Crystal record: NbPt2Ni (I4/mmm)

This crystal was built from HfPt2Ni (I4/mmm) by replacing Hf by Nb.

Method
The geometry is from PBEsol (our DFT code, 420 eV cutoff) under symmetry constraints. Values from the hybrid HSE06 (our DFT code), the machine-learned potential PET-OMat-S and the hybrid HISS (our DFT code) follow a separate relaxation.

Computing times, on virtual CPUs of a shared AMD EPYC server
Method | k-points | One run
PBEsol (our DFT code) | 13×13×13 | 43 s on 1 CPU
r2SCAN (our DFT code) | 13×13×13 | 31 s on 1 CPU
HSE06 (our DFT code) | 11×11×11 | 37 s on 8 CPUs
HISS (our DFT code) | 11×11×11 | 32 s on 8 CPUs
RPA@r2SCAN (VASP) | n/a | not given
PET-OMat-S | n/a | under 1 s on 1 CPU
One run is the wall time to compute the 4-atom cell from scratch, at fixed geometry with those k-points, plus any analysis of its bands, orbitals and charges, which differs between methods. The RPA's time for a cell covers about twenty starts of its program, on the primitive cell and several k-meshes, which count as one run.

The properties listed below are for a state with no moment on Ni. The Fermi velocity is from interpolated bands, which at times puts it 10 to 20% too low. HSE06 tends to make a metal's bands too wide and its moments too large, so a GGA is often nearer to measurement. HISS tends to make a metal's bands too wide and its moments too large, so a GGA is often nearer to measurement. HISS is a doubly range-separated hybrid on PBE, with exact exchange only at middle range. The density of states is a broadened average over interpolated bands, and can be 20% or more from the value at the Fermi level itself.

Structure
Tetragonal, I4/mmm (No. 139), with a = 3.833 Å, c = 7.789 Å
Ni 2b (0, 0, 1/2)
Nb 2a (0, 0, 0)
Pt 4d (0, 1/2, 1/4)

Stability
At 0 K, PBEsol finds no imaginary vibration at the zone centre. The RPA's numerical error is about 5 meV per atom in a crystal with a clear gap and 15 in one without, or at times three times that, so it doesn't resolve smaller differences. Its formation energies count from magnetic elements whose own energies can be 0.1 to 0.2 eV per atom off. In RPA@r2SCAN (VASP), at the PBEsol geometry and so with some strain energy, this crystal's formation energy from the elements is −0.618 eV/atom.

Properties
Property | Method and value
Formation energy (eV/atom) | PBEsol gives −0.621, HSE06 gives −0.694, PET-OMat-S gives −0.585
Volume per atom (Å³) | PBEsol gives 14.30, HSE06 gives 14.36, PET-OMat-S gives 14.84, HISS gives 14.21
Bulk modulus (GPa) | PBEsol gives 270, HSE06 gives 270, PET-OMat-S gives 232, HISS gives 284
Density of states at E_F (states/eV per atom) | PBEsol gives 0.48, HSE06 gives 0.33, HISS gives 0.31
Shear modulus (GPa) | PBEsol gives 119, HSE06 gives 120, PET-OMat-S gives 94, HISS gives 127
Debye temperature from elasticity (K) | PBEsol gives 378, HSE06 gives 378, PET-OMat-S gives 338, HISS gives 389
Highest phonon at Γ (cm⁻¹) | PBEsol gives 209, HSE06 gives 207, PET-OMat-S gives 195, HISS gives 214
Mean Fermi velocity (10⁵ m/s) | PBEsol gives 4.5, HSE06 gives 6.3, HISS gives 6.9

It has no band gap in PBEsol, and the states at the Fermi level are mainly Nb d, Ni d and Pt d. It has none in HSE06 or HISS either.